Relaxed structures: CuTa2O6

Films of CuTa2O6 with (100) faces were cut to different thicknesses. Each has the bulk's composition, and bare surfaces. Indices refer to the conventional cell of the ordered crystal (P-1). The in-plane lattice was held at the bulk's, and all atoms relaxed.

CuTa2O6 (P-1), spin-polarized, not the ground state, relaxed in HSE06:
{"group": "P-1", "cell": {"a": 3.858, "b": 5.171, "c": 6.472, "alpha": 68.17, "beta": 80.28, "gamma": 70.91}, "sites": [["Cu", "1a", 0, 0, 0], ["O", "2i", 0.0107, 0.6798, 0.2969], ["O", "2i", 0.2309, 0.2006, 0.1097], ["O", "2i", 0.3158, 0.8233, 0.5715], ["Ta", "2i", 0.1634, 0.2742, 0.3664]]}

The (100) surface of CuTa2O6 (P-1), 3.6 Å film, spin-polarized, not the ground state, relaxed in HSE06:
9
Lattice="6.4726 0.028 0 -1.9436 4.7925 0 0 0 15.3019" pbc="T T F"
O 1.636 3.455 6.424
O 5.892 0.137 6.838
Ta 4.188 0.302 7.417
O 1.993 0.456 7.597
O 3.873 2.173 7.705
Cu -1.275 3.697 7.651
Ta 1.678 2.327 7.885
O -0.026 2.492 8.464
O 2.286 3.967 8.878

The (100) surface of CuTa2O6 (P-1), 3.6 Å film, spin-polarized, not the ground state, relaxed in PBEsol:
9
Lattice="6.4201 0 0 -1.9485 4.7747 0 0 0 15.3019" pbc="T T F"
O 1.615 3.424 6.413
O 5.873 0.117 6.827
Ta 4.161 0.289 7.424
O 1.977 0.426 7.567
O 3.83 2.163 7.735
Cu -1.281 3.682 7.651
Ta 1.646 2.3 7.878
O -0.066 2.473 8.475
O 2.243 3.94 8.889

The (100) surface of CuTa2O6 (P-1), 3.6 Å film, spin-polarized, not the ground state, relaxed in r2SCAN:
9
Lattice="6.4465 0.0001 0 -1.9563 4.7721 0 0 0 15.3019" pbc="T T F"
O 1.601 3.423 6.421
O 5.893 0.125 6.815
Ta 4.188 0.289 7.409
O 1.981 0.429 7.619
O 3.85 2.16 7.683
Cu -1.286 3.68 7.651
Ta 1.643 2.3 7.893
O -0.063 2.463 8.487
O 2.274 3.937 8.88

The (100) surface of CuTa2O6 (P-1), 7.3 Å film, spin-polarized, not the ground state, relaxed in HSE06:
18
Lattice="6.4726 0.028 0 -1.9436 4.7925 0 0 0 18.9447" pbc="T T F"
O 1.628 3.511 6.532
O 5.891 0.206 6.76
Ta 4.19 0.379 7.301
O 1.937 0.52 7.546
O 3.854 2.252 7.502
Cu -1.285 3.743 7.568
Ta 1.693 2.312 8.03
O -0.057 2.542 8.418
O 2.329 4.278 8.951
O 2.261 2.048 9.993
O 4.648 3.784 10.527
Ta 2.897 4.014 10.914
O 4.598 1.013 11.398
Cu -0.597 2.555 11.377
O 0.737 4.074 11.443
Ta 2.344 1.154 11.643
O 0.643 1.327 12.185
O 2.962 2.815 12.412

The (100) surface of CuTa2O6 (P-1), 7.3 Å film, spin-polarized, not the ground state, relaxed in PBEsol:
18
Lattice="6.4201 0 0 -1.9485 4.7747 0 0 0 18.9447" pbc="T T F"
O 1.596 3.494 6.523
O 5.872 0.2 6.753
Ta 4.164 0.373 7.31
O 1.919 0.498 7.544
O 3.81 2.253 7.5
Cu -1.295 3.739 7.567
Ta 1.662 2.298 8.026
O -0.1 2.533 8.418
O 2.296 4.251 8.96
O 2.23 2.021 9.984
O 4.627 3.738 10.526
Ta 2.864 3.974 10.919
O 4.556 0.999 11.4
Cu -0.599 2.532 11.377
O 0.716 4.019 11.444
Ta 2.311 1.124 11.634
O 0.602 1.297 12.192
O 2.93 2.777 12.422

The (100) surface of CuTa2O6 (P-1), 7.3 Å film, spin-polarized, not the ground state, relaxed in r2SCAN:
18
Lattice="6.4465 0.0001 0 -1.9563 4.7721 0 0 0 18.9447" pbc="T T F"
O 1.572 3.468 6.535
O 5.872 0.181 6.747
Ta 4.168 0.359 7.296
O 3.812 2.231 7.499
O 1.904 0.484 7.568
Cu -1.316 3.718 7.592
Ta 1.644 2.278 8.042
O -0.109 2.501 8.46
O 2.296 4.248 8.952
O 2.249 2.02 9.993
O 4.654 3.768 10.485
Ta 2.901 3.991 10.902
O 4.597 1.013 11.376
Cu -0.586 2.55 11.352
O 0.733 4.038 11.446
Ta 2.333 1.138 11.649
O 0.629 1.316 12.197
O 2.973 2.801 12.41

The (100) surface of CuTa2O6 (P-1), 10.9 Å film, spin-polarized, not the ground state, relaxed in HSE06:
27
Lattice="6.4726 0.028 0 -1.9436 4.7925 0 0 0 22.5874" pbc="T T F"
O 1.625 3.521 6.559
O 5.918 0.227 6.729
Ta 4.209 0.412 7.24
O 3.883 2.285 7.483
O 1.952 0.564 7.607
Cu -1.253 3.775 7.575
Ta 1.733 2.354 8.105
O -0.026 2.583 8.468
O 2.374 4.358 8.907
O 2.327 2.176 10.071
O 4.63 3.851 10.521
Ta 2.884 4.099 10.837
O 4.554 1.102 11.305
Cu -0.607 2.601 11.294
O 0.705 4.128 11.282
Ta 2.375 1.131 11.751
O 0.629 1.379 12.066
O 2.932 3.054 12.517
O 2.885 0.873 13.681
O 5.285 2.647 14.119
Ta 3.526 2.877 14.482
Cu 0.039 1.427 15.012
O 3.307 4.666 14.98
O 1.376 2.946 15.104
Ta 2.994 0.025 15.347
O 1.285 0.211 15.858
O 3.634 1.71 16.028

The (100) surface of CuTa2O6 (P-1), 10.9 Å film, spin-polarized, not the ground state, relaxed in PBEsol:
27
Lattice="6.4201 0 0 -1.9485 4.7747 0 0 0 22.5874" pbc="T T F"
O 1.583 3.497 6.552
O 5.891 0.216 6.73
Ta 4.172 0.404 7.245
O 3.832 2.285 7.482
O 1.926 0.541 7.609
Cu -1.27 3.769 7.579
Ta 1.698 2.339 8.107
O -0.073 2.577 8.475
O 2.334 4.339 8.915
O 2.294 2.151 10.065
O 4.604 3.813 10.52
Ta 2.847 4.069 10.84
O 4.513 1.1 11.305
Cu -0.613 2.59 11.294
O 0.681 4.079 11.282
Ta 2.347 1.11 11.748
O 0.59 1.366 12.067
O 2.9 3.028 12.522
O 2.86 0.84 13.673
O 5.267 2.602 14.113
Ta 3.496 2.84 14.481
Cu 0.043 1.41 15.008
O 3.268 4.638 14.978
O 1.362 2.894 15.105
Ta 2.971 0 15.343
O 1.251 0.188 15.857
O 3.611 1.682 16.035

The (100) surface of CuTa2O6 (P-1), 10.9 Å film, spin-polarized, not the ground state, relaxed in r2SCAN:
27
Lattice="6.4465 0.0001 0 -1.9563 4.7721 0 0 0 22.5874" pbc="T T F"
O 1.551 3.466 6.566
O 5.881 0.192 6.723
Ta 4.168 0.382 7.237
O 3.824 2.254 7.485
O 1.902 0.518 7.633
Cu -1.302 3.741 7.603
Ta 1.668 2.31 8.122
O -0.094 2.534 8.511
O 2.323 4.322 8.91
O 2.293 2.14 10.076
O 4.617 3.823 10.486
Ta 2.869 4.071 10.83
O 4.535 1.095 11.301
Cu -0.616 2.588 11.294
O 0.681 4.082 11.287
Ta 2.347 1.105 11.758
O 0.598 1.354 12.101
O 2.922 3.037 12.511
O 2.893 0.854 13.677
O 5.309 2.642 14.076
Ta 3.547 2.866 14.465
Cu 0.071 1.436 14.985
O 3.313 4.658 14.954
O 1.392 2.922 15.102
Ta 3.004 0.022 15.351
O 1.291 0.212 15.864
O 3.664 1.71 16.021

The (100) surface of CuTa2O6 (P-1), 14.6 Å film, spin-polarized, not the ground state, relaxed in HSE06:
36
Lattice="6.4726 0.028 0 -1.9436 4.7925 0 0 0 26.2302" pbc="T T F"
O 1.624 3.517 6.568
O 5.923 0.229 6.724
Ta 4.21 0.419 7.219
O 3.892 2.291 7.482
O 1.957 0.574 7.621
Cu -1.244 3.782 7.585
Ta 1.746 2.361 8.13
O -0.014 2.595 8.49
O 2.382 4.382 8.892
O 2.35 2.214 10.093
O 4.664 3.902 10.498
Ta 2.915 4.153 10.801
O 4.591 1.154 11.291
Cu -0.564 2.648 11.275
O 0.737 4.182 11.313
Ta 2.425 1.178 11.812
O 0.67 1.436 12.091
O 2.976 3.136 12.49
O 2.952 0.998 13.74
O 5.257 2.699 14.139
Ta 3.503 2.957 14.419
O 1.336 2.981 14.939
O 3.247 4.745 14.918
Cu 0.019 1.458 14.955
Ta 1.069 4.774 15.429
O 1.264 0.233 15.732
O 3.578 1.921 16.137
O 1.602 4.545 17.338
O -0.531 1.512 17.74
Ta 4.181 1.774 18.1
Cu 0.698 0.324 18.645
O 3.971 3.561 18.609
O 2.036 1.843 18.749
Ta 1.717 3.716 19.011
O 0.004 3.906 19.506
O 4.303 0.617 19.662

The (100) surface of CuTa2O6 (P-1), 14.6 Å film, spin-polarized, not the ground state, relaxed in PBEsol:
36
Lattice="6.4201 0 0 -1.9485 4.7747 0 0 0 26.2302" pbc="T T F"
O 1.58 3.5 6.561
O 5.896 0.225 6.727
Ta 4.17 0.418 7.22
O 3.839 2.299 7.481
O 1.929 0.558 7.624
Cu -1.262 3.783 7.589
Ta 1.711 2.353 8.132
O -0.062 2.596 8.495
O 2.34 4.372 8.898
O 2.316 2.196 10.089
O 4.635 3.871 10.499
Ta 2.875 4.128 10.802
O 4.545 1.158 11.291
Cu -0.573 2.643 11.272
O 0.712 4.141 11.31
Ta 2.397 1.163 11.811
O 0.63 1.433 12.087
O 2.942 3.119 12.496
O 2.919 0.967 13.734
O 5.231 2.654 14.143
Ta 3.465 2.923 14.419
O 1.316 2.929 14.939
O 3.202 4.72 14.92
Cu 0.014 1.443 14.958
Ta 1.038 4.733 15.428
O 1.227 0.216 15.731
O 3.546 1.891 16.141
O 1.573 4.489 17.332
O -0.497 1.491 17.735
Ta 4.151 1.733 18.098
Cu 0.703 0.304 18.641
O 3.932 3.528 18.606
O 2.022 1.788 18.749
Ta 1.691 3.669 19.01
O -0.034 3.862 19.504
O 4.281 0.587 19.669

The (100) surface of CuTa2O6 (P-1), 14.6 Å film, spin-polarized, not the ground state, relaxed in r2SCAN:
36
Lattice="6.4465 0.0001 0 -1.9563 4.7721 0 0 0 26.2302" pbc="T T F"
O 1.533 3.452 6.58
O 5.869 0.184 6.725
Ta 4.151 0.378 7.219
O 3.815 2.251 7.489
Cu -1.31 3.737 7.618
O 1.889 0.518 7.652
Ta 1.664 2.308 8.152
O -0.099 2.534 8.537
O 2.311 4.337 8.9
O 2.299 2.17 10.103
O 4.633 3.867 10.466
Ta 2.882 4.117 10.797
O 4.554 1.139 11.29
Cu -0.591 2.628 11.278
O 0.694 4.129 11.322
Ta 2.379 1.145 11.823
O 0.621 1.404 12.125
O 2.95 3.112 12.488
O 2.936 0.973 13.742
O 5.264 2.68 14.105
Ta 3.506 2.939 14.407
O 1.332 2.946 14.94
O 3.235 4.728 14.908
Cu 0.03 1.456 14.953
Ta 1.047 4.739 15.433
O 1.253 0.217 15.765
O 3.587 1.915 16.127
O 1.619 4.519 17.33
O -0.462 1.55 17.693
Ta 4.222 1.777 18.078
Cu 0.75 0.347 18.612
O 3.996 3.566 18.578
O 2.07 1.834 18.742
Ta 1.735 3.706 19.011
O 0.017 3.9 19.505
O 4.353 0.632 19.65
